Relaxed structures: Ba3UAgS6

In Ba3UAgS6, one Ag atom in 4 was replaced by Zn or Cd. All runs used one cell of 44 atoms, in which the atoms and the lattice relaxed.

Ba3UAgS6 (R-3c), spin-polarized, relaxed in LDA+U (our DFT code):
{"group": "R-3c", "cell": {"a": 12.004, "c": 13.527}, "sites": [["Ag", "6a", 0, 0, 0.25], ["Ba", "18e", 0, 0.3762, 0.75], ["S", "36f", 0.0269, 0.1863, 0.8871], ["U", "6b", 0, 0, 0]]}

Ba3UAgS6 (R-3c), spin-polarized, relaxed in HSEsol (VASP):
{"group": "R-3c", "cell": {"a": 12.098, "c": 13.762}, "sites": [["Ag", "6a", 0, 0, 0.25], ["Ba", "18e", 0, 0.3739, 0.75], ["S", "36f", 0.0255, 0.1842, 0.89], ["U", "6b", 0, 0, 0]]}

Zn substituting for Ag in Ba3UAgS6 (R-3c), 1 in 4, spin-polarized, relaxed in PBEsol (our DFT code):
{"group": "R32", "cell": {"a": 12.124, "c": 27.119}, "sites": [["Ag", "3a", 0, 0, 0], ["Ag", "6c", 0, 0, 0.2506], ["Ba", "9d", 0, 0.6221, 0], ["Ba", "9e", 0, 0.6218, 0.5], ["Ba", "18f", 0.0029, 0.3766, 0.75], ["S", "18f", 0.0242, 0.839, 0.9312], ["S", "18f", 0.0258, 0.1845, 0.1814], ["S", "18f", 0.0276, 0.186, 0.6798], ["S", "18f", 0.0277, 0.8463, 0.4358], ["U", "6c", 0, 0, 0.1251], ["U", "6c", 0, 0, 0.3762], ["Zn", "3b", 0, 0, 0.5]]}

Zn substituting for Ag in Ba3UAgS6 (R-3c), 1 in 4, spin-polarized, relaxed in r2SCAN (our DFT code):
{"group": "R32", "cell": {"a": 12.315, "c": 27.688}, "sites": [["Ag", "3a", 0, 0, 0], ["Ag", "6c", 0, 0, 0.2506], ["Ba", "9d", 0, 0.6241, 0], ["Ba", "9e", 0, 0.6236, 0.5], ["Ba", "18f", 0.0026, 0.3747, 0.7502], ["S", "18f", 0.0236, 0.8393, 0.9303], ["S", "18f", 0.0252, 0.1834, 0.1806], ["S", "18f", 0.0275, 0.1861, 0.6789], ["S", "18f", 0.0277, 0.8478, 0.4358], ["U", "6c", 0, 0, 0.1251], ["U", "6c", 0, 0, 0.3761], ["Zn", "3b", 0, 0, 0.5]]}

Cd substituting for Ag in Ba3UAgS6 (R-3c), 1 in 4, spin-polarized, relaxed in PBEsol (our DFT code):
{"group": "R32", "cell": {"a": 12.117, "c": 27.35}, "sites": [["Ag", "3a", 0, 0, 0], ["Ag", "6c", 0, 0, 0.2497], ["Ba", "9d", 0, 0.6244, 0], ["Ba", "9e", 0, 0.6223, 0.5], ["Ba", "18f", 0.0026, 0.376, 0.7497], ["Cd", "3b", 0, 0, 0.5], ["S", "18f", 0.0249, 0.84, 0.9309], ["S", "18f", 0.026, 0.1851, 0.1809], ["S", "18f", 0.0265, 0.842, 0.4327], ["S", "18f", 0.0266, 0.1859, 0.6806], ["U", "6c", 0, 0, 0.125], ["U", "6c", 0, 0, 0.3744]]}
